Relaxed structures: LaScAl2O6

Films of LaScAl2O6 with (100) faces were cut to different thicknesses. Each has the bulk's composition, and bare surfaces. Indices refer to the conventional cell of the ordered crystal (Imm2). The in-plane lattice was held at the bulk's, and all atoms relaxed.

LaScAl2O6 (Imm2), relaxed in PBE (Quantum ESPRESSO):
{"group": "Imm2", "cell": {"a": 5.357, "b": 7.495, "c": 5.264}, "sites": [["Al", "4d", 0, 0.2522, 0.5], ["La", "2b", 0, 0.5, 0.9954], ["O", "2a", 0, 0, 0.625], ["O", "2b", 0, 0.5, 0.4297], ["O", "8e", 0.231, 0.1966, 0.2289], ["Sc", "2a", 0, 0, 0.0342]]}

The (100) surface of LaScAl2O6 (Imm2), 5.3 Å film, relaxed in r2SCAN (VASP) (doubtful: the cells may differ in a second way, such as a distortion that only some of them made, so their differences needn't come from the stated change):
20
Lattice="7.4138 0 0 0 5.2273 0 0 0 18.1487" pbc="T T F"
O 2.178 1.598 6.941
O 5.236 1.598 6.941
La 0 2.519 7.098
O 3.707 4.659 7.689
O 0 0.329 7.872
Al 2.003 0.134 7.987
Al 5.411 0.134 7.987
Sc 3.707 2.618 7.967
O 1.547 3.66 8.602
O 5.867 3.66 8.602
O 2.16 1.046 9.547
O 5.253 1.046 9.547
Sc 0 0.004 10.182
Al 1.704 2.748 10.162
Al 5.71 2.748 10.162
O 3.707 2.943 10.277
O 0 2.045 10.46
La 3.707 5.132 11.05
O 1.529 4.212 11.208
O 5.884 4.212 11.208

The (100) surface of LaScAl2O6 (Imm2), 5.3 Å film, relaxed in PBE (Quantum ESPRESSO) (doubtful: the cells may differ in a second way, such as a distortion that only some of them made, so their differences needn't come from the stated change):
20
Lattice="7.4936 0 0 0 5.264 0 0 0 18.1487" pbc="T T F"
O 2.21 1.611 6.926
O 5.284 1.611 6.926
La 0 2.52 7.085
O 3.747 4.671 7.665
O 0 0.365 7.893
Sc 3.747 2.637 7.936
Al 2.032 0.138 7.988
Al 5.461 0.138 7.988
O 1.542 3.683 8.58
O 5.952 3.683 8.58
O 2.205 1.051 9.569
O 5.289 1.051 9.569
Sc 0 0.005 10.212
Al 1.715 2.77 10.161
Al 5.779 2.77 10.161
O 3.747 2.997 10.256
O 0 2.039 10.484
La 3.747 5.152 11.064
O 1.537 4.243 11.223
O 5.957 4.243 11.223

The (100) surface of LaScAl2O6 (Imm2), 8.0 Å film, relaxed in r2SCAN (VASP):
30
Lattice="7.4138 0 0 0 5.2273 0 0 0 20.8222" pbc="T T F"
O 2.117 1.692 6.741
O 5.297 1.692 6.741
O 0 0.047 7.392
La 0 2.553 7.528
O 3.707 4.612 7.646
Al 1.901 0.149 7.777
Al 5.513 0.149 7.777
Sc 3.707 2.45 7.771
O 2.179 1.306 9.106
O 5.235 1.306 9.106
O 1.47 3.974 9.102
O 5.944 3.974 9.102
O 0 1.964 10.411
Al 1.828 2.56 10.411
Al 5.586 2.56 10.411
O 3.707 2.908 10.411
Sc 0 4.975 10.411
La 3.707 5.179 10.411
O 2.179 1.306 11.716
O 5.235 1.306 11.716
O 1.47 3.974 11.72
O 5.944 3.974 11.72
Al 1.901 0.149 13.045
Al 5.513 0.149 13.045
Sc 3.707 2.45 13.052
O 3.707 4.612 13.176
La 0 2.553 13.294
O 0 0.047 13.431
O 2.117 1.692 14.082
O 5.297 1.692 14.082

The (100) surface of LaScAl2O6 (Imm2), 8.0 Å film, relaxed in PBE (Quantum ESPRESSO):
30
Lattice="7.4936 0 0 0 5.264 0 0 0 20.8222" pbc="T T F"
O 2.139 1.714 6.7
O 5.355 1.714 6.7
O 0 0.056 7.34
La 0 2.57 7.51
O 3.747 4.62 7.607
Al 1.92 0.154 7.748
Al 5.573 0.154 7.748
Sc 3.747 2.461 7.707
O 2.23 1.32 9.086
O 5.264 1.32 9.086
O 1.46 4.004 9.093
O 6.033 4.004 9.093
O 0 1.93 10.411
Al 1.857 2.576 10.411
Al 5.636 2.576 10.411
O 3.747 2.953 10.411
Sc 0 4.986 10.411
La 3.747 5.225 10.411
O 2.23 1.32 11.737
O 5.264 1.32 11.737
O 1.46 4.004 11.729
O 6.033 4.004 11.729
Al 1.92 0.154 13.074
Al 5.573 0.154 13.074
Sc 3.747 2.461 13.115
O 3.747 4.62 13.215
La 0 2.57 13.312
O 0 0.056 13.483
O 2.139 1.714 14.122
O 5.355 1.714 14.122

The (100) surface of LaScAl2O6 (Imm2), 10.7 Å film, relaxed in r2SCAN (VASP) (doubtful: the cells may differ in a second way, such as a distortion that only some of them made, so their differences needn't come from the stated change):
40
Lattice="7.4138 0 0 0 5.2273 0 0 0 23.4956" pbc="T T F"
O 2.178 1.705 6.93
O 5.236 1.705 6.93
La 0 2.601 7.325
O 0 0.11 7.444
O 3.707 4.728 7.663
Al 1.925 0.146 7.846
Al 5.488 0.146 7.846
Sc 3.707 2.673 7.893
O 1.514 3.755 8.831
O 5.9 3.755 8.831
O 1.854 1.023 9.399
O 5.56 1.023 9.399
O 3.707 2.803 10.07
Sc 0 5.126 10.056
Al 1.811 2.603 10.396
Al 5.603 2.603 10.396
La 3.707 0.028 10.593
O 0 2.089 10.592
O 1.46 4.213 11.43
O 5.954 4.213 11.43
O 2.247 1.599 12.066
O 5.166 1.599 12.066
La 0 2.641 12.903
O 3.707 4.702 12.903
Al 1.896 5.217 13.099
Al 5.518 5.217 13.099
O 0 0.189 13.426
Sc 3.707 2.513 13.44
O 1.853 3.636 14.097
O 5.561 3.636 14.097
O 2.193 1.142 14.664
O 5.22 1.142 14.664
Sc 0 0.059 15.602
Al 1.782 2.76 15.65
Al 5.632 2.76 15.65
O 0 2.114 15.833
O 3.707 2.724 16.051
La 3.707 5.214 16.17
O 1.529 4.319 16.566
O 5.885 4.319 16.566

The (100) surface of LaScAl2O6 (Imm2), 10.7 Å film, relaxed in PBE (Quantum ESPRESSO) (doubtful: the cells may differ in a second way, such as a distortion that only some of them made, so their differences needn't come from the stated change):
40
Lattice="7.4936 0 0 0 5.264 0 0 0 23.4956" pbc="T T F"
O 2.207 1.734 6.899
O 5.286 1.734 6.899
La 0 2.632 7.274
O 0 0.13 7.368
O 3.747 4.747 7.615
Al 1.943 0.155 7.811
Al 5.551 0.155 7.811
Sc 3.747 2.699 7.841
O 1.496 3.78 8.799
O 5.998 3.78 8.799
O 1.872 1.011 9.394
O 5.621 1.011 9.394
O 3.747 2.83 10.023
Sc 0 5.154 10.046
Al 1.826 2.618 10.378
Al 5.668 2.618 10.378
La 3.747 0.031 10.591
O 0 2.074 10.597
O 1.461 4.241 11.422
O 6.033 4.241 11.422
O 2.286 1.609 12.074
O 5.207 1.609 12.074
La 0 2.663 12.904
O 3.747 4.706 12.898
Al 1.921 5.25 13.118
Al 5.572 5.25 13.118
O 0 0.198 13.473
Sc 3.747 2.522 13.45
O 1.875 3.643 14.102
O 5.619 3.643 14.102
O 2.251 1.148 14.697
O 5.243 1.148 14.697
Sc 0 0.067 15.654
Al 1.804 2.787 15.684
Al 5.689 2.787 15.684
O 0 2.115 15.88
O 3.747 2.762 16.127
La 3.747 0 16.222
O 1.539 4.366 16.597
O 5.954 4.366 16.597
